Relaxed structures: Pt3Sn

In Pt3Sn, one Sn atom in 8 was replaced by Ge or Cd. All runs used one cell of 32 atoms, in which the atoms and the lattice relaxed.

Ge substituting for Sn in Pt3Sn (Pm-3m), 1 in 8, relaxed in r2SCAN:
{"group": "Pm-3m", "cell": {"a": 8.029}, "sites": [["Ge", "1a", 0, 0, 0], ["Pt", "12i", 0, 0.2475, 0.2475], ["Pt", "12j", 0.2493, 0.2493, 0.5], ["Sn", "1b", 0.5, 0.5, 0.5], ["Sn", "3c", 0, 0.5, 0.5], ["Sn", "3d", 0, 0, 0.5]]}

Ge substituting for Sn in Pt3Sn (Pm-3m), 1 in 8, relaxed in PBEsol:
{"group": "Pm-3m", "cell": {"a": 7.991}, "sites": [["Ge", "1a", 0, 0, 0], ["Pt", "12i", 0, 0.2474, 0.2474], ["Pt", "12j", 0.2493, 0.2493, 0.5], ["Sn", "1b", 0.5, 0.5, 0.5], ["Sn", "3c", 0, 0.5, 0.5], ["Sn", "3d", 0, 0, 0.5]]}

Ge substituting for Sn in Pt3Sn (Pm-3m), 1 in 8, relaxed in r2SCAN+SOC:
{"group": "Pm-3m", "cell": {"a": 8.025}, "sites": [["Ge", "1a", 0, 0, 0], ["Pt", "12i", 0, 0.2475, 0.2475], ["Pt", "12j", 0.2493, 0.2493, 0.5], ["Sn", "1b", 0.5, 0.5, 0.5], ["Sn", "3c", 0, 0.5, 0.5], ["Sn", "3d", 0, 0, 0.5]]}

Cd substituting for Sn in Pt3Sn (Pm-3m), 1 in 8, relaxed in r2SCAN:
{"group": "Pm-3m", "cell": {"a": 8.042}, "sites": [["Cd", "1a", 0, 0, 0], ["Pt", "12i", 0, 0.2506, 0.2506], ["Pt", "12j", 0.2502, 0.2502, 0.5], ["Sn", "1b", 0.5, 0.5, 0.5], ["Sn", "3c", 0, 0.5, 0.5], ["Sn", "3d", 0, 0, 0.5]]}

Cd substituting for Sn in Pt3Sn (Pm-3m), 1 in 8, relaxed in PBEsol:
{"group": "Pm-3m", "cell": {"a": 8.003}, "sites": [["Cd", "1a", 0, 0, 0], ["Pt", "12i", 0, 0.2504, 0.2504], ["Pt", "12j", 0.2501, 0.2501, 0.5], ["Sn", "1b", 0.5, 0.5, 0.5], ["Sn", "3c", 0, 0.5, 0.5], ["Sn", "3d", 0, 0, 0.5]]}

Cd substituting for Sn in Pt3Sn (Pm-3m), 1 in 8, relaxed in r2SCAN+SOC:
{"group": "Pm-3m", "cell": {"a": 8.038}, "sites": [["Cd", "1a", 0, 0, 0], ["Pt", "12i", 0, 0.2506, 0.2506], ["Pt", "12j", 0.2502, 0.2502, 0.5], ["Sn", "1b", 0.5, 0.5, 0.5], ["Sn", "3c", 0, 0.5, 0.5], ["Sn", "3d", 0, 0, 0.5]]}
